Relaxed structures: TiSnSSe3

Sheets with different numbers of (100) layers were taken from layered TiSnSSe3, stacked as in the bulk. Indices refer to the conventional cell of the ordered crystal (Cm). Each sheet stands free in vacuum, and its atoms and in-plane lattice relaxed.

TiSnSSe3 (Cm), relaxed in optB86b-vdW (VASP):
{"group": "Cm", "cell": {"a": 13.729, "b": 3.592, "c": 6.582, "beta": 118.21}, "sites": [["S", "2a", 0.3817, 0.5, 0.2276], ["Se", "2a", 0.1244, 0, 0.7693], ["Se", "2a", 0.1308, 0.5, 0.3308], ["Se", "2a", 0.3697, 0, 0.6934], ["Sn", "2a", 0.0087, 0, 0.0016], ["Ti", "2a", 0.4847, 0, 0.4773]]}

TiSnSSe3 (Cm), relaxed in LDA (SIESTA):
{"group": "Cm", "cell": {"a": 13.136, "b": 3.571, "c": 6.549, "beta": 118.57}, "sites": [["S", "2a", 0.3785, 0.5, 0.2306], ["Se", "2a", 0.1287, 0, 0.7742], ["Se", "2a", 0.137, 0.5, 0.3318], ["Se", "2a", 0.363, 0, 0.6826], ["Sn", "2a", 0.0045, 0, 0.0019], ["Ti", "2a", 0.4883, 0, 0.4788]]}

A sheet of TiSnSSe3 (Cm), 1 layer, relaxed in PBE+D3(BJ) (GPAW):
6
Lattice="6.5067 0 0 0 3.5664 0 0 0 16.1637" pbc="T T F"
Se 5.372 1.783 6.497
S 2.21 0 6.65
Ti 3.213 1.783 7.872
Sn 6.458 0 8.206
Se 4.191 0 9.594
Se 1.33 1.783 9.676

A sheet of TiSnSSe3 (Cm), 1 layer, relaxed in optB86b-vdW (VASP):
6
Lattice="6.5431 0 0 0 3.5783 0 0 0 16.1637" pbc="T T F"
Se 5.396 1.789 6.502
S 2.227 0 6.651
Ti 3.228 1.789 7.863
Sn 6.491 0 8.215
Se 4.209 0 9.59
Se 1.351 1.789 9.675

A sheet of TiSnSSe3 (Cm), 1 layer, relaxed in LDA (SIESTA):
6
Lattice="6.4744 0 0 0 3.5455 0 0 0 16.1637" pbc="T T F"
Se 5.336 1.773 6.511
S 2.202 0 6.657
Ti 3.189 1.773 7.848
Sn 6.424 0 8.226
Se 4.153 0 9.58
Se 1.356 1.773 9.674

A sheet of TiSnSSe3 (Cm), 2 layers, relaxed in PBE+D3(BJ) (GPAW):
12
Lattice="6.5073 0 0 0 3.5647 0 0 0 22.0605" pbc="T T F"
Se 5.366 1.782 6.422
S 2.264 0 6.629
Ti 3.24 1.782 7.901
Sn 6.494 0 8.086
Se 4.26 0 9.559
Se 1.3 1.782 9.62
Se 2.149 0 12.462
S 5.487 1.782 12.573
Ti 6.483 0 13.791
Sn 3.226 1.782 14.177
Se 0.948 1.782 15.532
Se 4.625 0 15.62

A sheet of TiSnSSe3 (Cm), 2 layers, relaxed in optB86b-vdW (VASP):
12
Lattice="6.5518 0 0 0 3.5818 0 0 0 22.0605" pbc="T T F"
Se 5.396 1.791 6.373
S 2.268 0 6.567
Ti 3.249 1.791 7.813
Sn 6.518 0 8.054
Se 4.263 0 9.496
Se 1.323 1.791 9.564
Se 2.171 0 12.521
S 5.547 1.791 12.63
Ti 6.536 0 13.844
Sn 3.252 1.791 14.245
Se 0.959 1.791 15.589
Se 4.675 0 15.675

A sheet of TiSnSSe3 (Cm), 2 layers, relaxed in LDA (SIESTA):
12
Lattice="6.4855 0 0 0 3.5502 0 0 0 22.0605" pbc="T T F"
Se 5.33 1.775 6.477
S 2.275 0 6.696
Ti 3.225 1.775 7.941
Sn 6.468 0 8.139
Se 4.242 0 9.606
Se 1.318 1.775 9.669
Se 2.127 0 12.419
S 5.478 1.775 12.522
Ti 6.447 0 13.724
Sn 3.215 1.775 14.143
Se 0.926 1.775 15.467
Se 4.637 0 15.569

A sheet of TiSnSSe3 (Cm), 3 layers, relaxed in PBE+D3(BJ) (GPAW):
18
Lattice="6.5099 0 0 0 3.5648 0 0 0 27.9573" pbc="T T F"
Se 5.397 1.782 6.378
S 2.305 0 6.593
Ti 3.275 1.782 7.874
Sn 0.022 0 8.035
Se 4.301 0 9.522
Se 1.324 1.782 9.578
Se 2.15 0 12.388
S 5.534 1.782 12.543
Ti 0.004 0 13.793
Sn 3.259 1.782 14.071
Se 1.007 1.782 15.487
Se 4.607 0 15.559
Se 5.423 1.782 18.408
S 2.252 0 18.512
Ti 3.245 1.782 19.731
Sn 6.497 0 20.122
Se 4.217 0 21.474
Se 1.388 1.782 21.561

A sheet of TiSnSSe3 (Cm), 3 layers, relaxed in optB86b-vdW (VASP):
18
Lattice="6.5564 0 0 0 3.5834 0 0 0 27.9573" pbc="T T F"
Se 5.42 1.792 6.264
S 2.293 0 6.458
Ti 3.27 1.792 7.706
Sn 6.54 0 7.943
Se 4.287 0 9.388
Se 1.34 1.792 9.451
Se 2.17 0 12.396
S 5.58 1.792 12.537
Ti 0.001 0 13.774
Sn 3.274 1.792 14.095
Se 1.002 1.792 15.489
Se 4.661 0 15.563
Se 5.483 1.792 18.536
S 2.304 0 18.637
Ti 3.29 1.792 19.85
Sn 0.001 0 20.26
Se 4.264 0 21.6
Se 1.431 1.792 21.683

A sheet of TiSnSSe3 (Cm), 3 layers, relaxed in LDA (SIESTA):
18
Lattice="6.4998 0 0 0 3.5539 0 0 0 27.9573" pbc="T T F"
Se 5.369 1.777 6.494
S 2.317 0 6.722
Ti 3.265 1.777 7.969
Sn 0.013 0 8.149
Se 4.289 0 9.627
Se 1.346 1.777 9.681
Se 2.121 0 12.389
S 5.545 1.777 12.551
Ti 6.489 0 13.792
Sn 3.256 1.777 14.068
Se 1.003 1.777 15.478
Se 4.617 0 15.559
Se 5.4 1.777 18.309
S 2.259 0 18.407
Ti 3.227 1.777 19.607
Sn 6.489 0 20.031
Se 4.197 0 21.348
Se 1.417 1.777 21.45
